Tetragonal SrMgPt2Al from first principles

This crystal was modelled from CaMgPt2Al (I-4m2) by replacing Ca by Sr.

The DFT code relaxed the cell in r2SCAN, with the DFT code's soft PAW datasets, plane waves to 500 eV, Gaussian smearing of 0.1 eV. A copy was also relaxed with the hybrid HSE06, PBEsol and the machine-learned potential SevenNet-0.

Computing times, on virtual CPUs of a shared AMD EPYC server
Method | k-points | One run
r2SCAN | 9×9×9 | 48 s on 1 CPU
PBEsol | 9×9×9 | 30 s on 1 CPU
r2SCAN+SOC | 9×9×9 | 90 s on 1 CPU
HSE06 | 7×7×7 | 40 s on 4 CPUs
SevenNet-0 | n/a | under 1 s on 1 CPU
One run is the wall time to compute the 5-atom cell from scratch, at fixed geometry with those k-points, plus any analysis of its bands, orbitals and charges, which differs between methods.

HSE06 tends to make a metal's bands too wide and its moments too large, so a GGA is often nearer to measurement. The density of states is a broadened average over interpolated bands, and can be 20% or more from the value at the Fermi level itself.

{"space_group": "I-4m2 (No. 119)", "abc_angstrom": [4.232, 4.232, 11.468], "angles": [90, 90, 90], "sites": [["Mg", "2c", 0, 0.5, 0.25], ["Al", "2d", 0.5, 0, 0.25], ["Sr", "2a", 0, 0, 0], ["Pt", "4e", 0, 0, 0.381]]}

Property | r2SCAN | HSE06 | PBEsol | SevenNet-0
Formation energy (eV/atom) | −0.958 | −0.956 | −0.837 | −0.910
Volume per atom (Å³) | 20.54 | 20.65 | 20.21 | 21.04
Bulk modulus (GPa) | n/a | 86 | 92 | 86
Density of states at E_F (states/eV per atom) | 0.40 | 0.34 | 0.41 | n/a
Shear modulus (GPa) | n/a | n/a | 30 | 21
Debye temperature from elasticity (K) | n/a | n/a | 228 | 194
Highest phonon at Γ (cm⁻¹) | 310 | 305 | 313 | 274

It has no band gap in r2SCAN. It has none in HSE06 either.

At 0 K, r2SCAN finds no imaginary vibration at the zone centre.